Relaxed structures: Ge5Si7

In Ge5Si7, one Si atom in 21 (site 6 of 7) was replaced by P or Ga. All runs used one cell of 36 atoms, in which the atoms and the lattice relaxed.

Ge5Si7 (P3m1), relaxed in PBE (Quantum ESPRESSO):
{"group": "P3m1", "cell": {"a": 3.942, "c": 19.306}, "sites": [["Ge", "1a", 0, 0, 0.3727], ["Ge", "1a", 0, 0, 0.7474], ["Ge", "1a", 0, 0, 0.8763], ["Ge", "1b", "1/3", "2/3", 0.0435], ["Ge", "1b", "1/3", "2/3", 0.4184], ["Si", "1a", 0, 0, 0.2474], ["Si", "1b", "1/3", "2/3", 0.5437], ["Si", "1b", "1/3", "2/3", 0.9181], ["Si", "1c", "2/3", "1/3", 0.0858], ["Si", "1c", "2/3", "1/3", 0.2082], ["Si", "1c", "2/3", "1/3", 0.5829], ["Si", "1c", "2/3", "1/3", 0.7054]]}

P substituting for Si (site 6 of 7) in Ge5Si7 (P3m1), 1 in 21, spin-polarized, relaxed in PBE (Quantum ESPRESSO):
{"group": "P31m", "cell": {"a": 6.831, "c": 19.244}, "sites": [["Ge", "1a", 0, 0, 0.1231], ["Ge", "1a", 0, 0, 0.2529], ["Ge", "1a", 0, 0, 0.6278], ["Ge", "2b", "1/3", "2/3", 0.1233], ["Ge", "2b", "1/3", "2/3", 0.2526], ["Ge", "2b", "1/3", "2/3", 0.6279], ["Ge", "3c", 0, 0.6654, 0.5828], ["Ge", "3c", 0, 0.6658, 0.9553], ["P", "1a", 0, 0, 0.7542], ["Si", "2b", "1/3", "2/3", 0.7525], ["Si", "3c", 0, 0.3317, 0.9132], ["Si", "3c", 0, 0.3336, 0.2949], ["Si", "3c", 0, 0.3337, 0.4178], ["Si", "3c", 0, 0.3342, 0.7909], ["Si", "3c", 0, 0.6664, 0.0813], ["Si", "3c", 0, 0.6681, 0.4569]]}

Ga substituting for Si (site 6 of 7) in Ge5Si7 (P3m1), 1 in 21, spin-polarized, relaxed in PBE (Quantum ESPRESSO):
{"group": "P31m", "cell": {"a": 6.841, "c": 19.315}, "sites": [["Ga", "1a", 0, 0, 0.7553], ["Ge", "1a", 0, 0, 0.1239], ["Ge", "1a", 0, 0, 0.2526], ["Ge", "1a", 0, 0, 0.6277], ["Ge", "2b", "1/3", "2/3", 0.1233], ["Ge", "2b", "1/3", "2/3", 0.2524], ["Ge", "2b", "1/3", "2/3", 0.6281], ["Ge", "3c", 0, 0.6678, 0.5809], ["Ge", "3c", 0, 0.6681, 0.9565], ["Si", "2b", "1/3", "2/3", 0.7543], ["Si", "3c", 0, 0.3328, 0.4167], ["Si", "3c", 0, 0.3333, 0.2942], ["Si", "3c", 0, 0.3357, 0.914], ["Si", "3c", 0, 0.3394, 0.7916], ["Si", "3c", 0, 0.6657, 0.4555], ["Si", "3c", 0, 0.6674, 0.0819]]}
